Crystal record: Hf3Pt2Au (P4/mmm)

Hf3Pt2Au was built from Sc3Pt2Au (P4/mmm) by replacing Sc by Hf.

Method
We optimised the atoms and lattice with plane-wave r2SCAN in our DFT code, keeping the symmetry. For comparison we relaxed it with the hybrid HSE06 (our DFT code), PBEsol (our DFT code) and the machine-learned potential PET-OMat-S.

Computing times, on virtual CPUs of a shared AMD EPYC server
Method | k-points | One run
r2SCAN (our DFT code) | 11×11×4 | 55 s on 1 CPU
r2SCAN (VASP) | 11×11×4 | not given
PBEsol (our DFT code) | 11×11×4 | 39 s on 1 CPU
revTPSS (VASP) | 11×11×4 | not given
OFR2 (VASP) | 11×11×4 | not given
HSE06 (our DFT code) | 9×9×3 | 45 s on 4 CPUs
PET-OMat-S | n/a | under 1 s on 1 CPU
One run is the wall time to compute the 6-atom cell from scratch, at fixed geometry with those k-points, plus any analysis of its bands, orbitals and charges, which differs between methods.

A machine-learned potential finds that this structure, once disturbed, distorts and gains at least 131 meV per atom. HSE06 tends to make a metal's bands too wide and its moments too large, so a GGA is often nearer to measurement. The density of states is a broadened average over interpolated bands, and can be 20% or more from the value at the Fermi level itself.

Structure
The crystal is tetragonal (P4/mmm). Its primitive cell in POSCAR format:
Hf3Pt2Au
1.0
3.3761 0 0
0 3.3761 0
0 0 9.7827
Hf Pt Au
3 2 1
Direct
0 0 0
0 0 0.3244
0 0 0.6756
0.5 0.5 0.1642
0.5 0.5 0.8358
0.5 0.5 0.5

Properties
Formation energy (eV/atom): r2SCAN gives −0.826, HSE06 gives −0.848, PBEsol gives −0.791, PET-OMat-S gives −0.806
Volume per atom (Å³): r2SCAN gives 18.58, HSE06 gives 18.75, PBEsol gives 18.22, PET-OMat-S gives 18.81
Bulk modulus (GPa): PBEsol gives 182, PET-OMat-S gives 164
Density of states at E_F (states/eV per atom): r2SCAN gives 0.78, HSE06 gives 0.63, PBEsol gives 0.82
Highest phonon at Γ (cm⁻¹): HSE06 gives 144, PBEsol gives 145, PET-OMat-S gives 135

It has no band gap in r2SCAN. It has none in HSE06 either.

Stability
At 0 K, PBEsol finds no imaginary vibration at the zone centre, though PET-OMat-S finds it unstable, with imaginary vibration in a supercell of 24 atoms (down to 44i cm⁻¹).